Relaxed structures: Sb

A uniaxial stress strained pure Sb along [11-20]. Positive strain is tensile. The atoms and the rest of the lattice relaxed, so that the only stress is the imposed one.

Sb (R-3m), +0.5% uniaxial strain along [11-20], relaxed in PBE (VASP):
{"group": "C2/m", "cell": {"a": 7.569, "b": 4.399, "c": 4.573, "beta": 123.27}, "sites": [["Sb", "4i", 0.233, 0.5, 0.1997]]}

Sb (R-3m), +1% uniaxial strain along [11-20], relaxed in PBE (VASP):
{"group": "C2/m", "cell": {"a": 7.556, "b": 4.421, "c": 4.558, "beta": 123.13}, "sites": [["Sb", "4i", 0.2329, 0.5, 0.1996]]}

Sb (R-3m), +1.5% uniaxial strain along [11-20], relaxed in PBE (VASP):
{"group": "C2/m", "cell": {"a": 7.544, "b": 4.443, "c": 4.543, "beta": 122.99}, "sites": [["Sb", "4i", 0.2328, 0.5, 0.1995]]}

Sb (R-3m), +1.5% uniaxial strain along [11-20], other dimensions held, relaxed in PBE (VASP):
{"group": "C2/m", "cell": {"a": 7.581, "b": 4.443, "c": 4.589, "beta": 123.42}, "sites": [["Sb", "4i", 0.2334, 0.5, 0.1981]]}
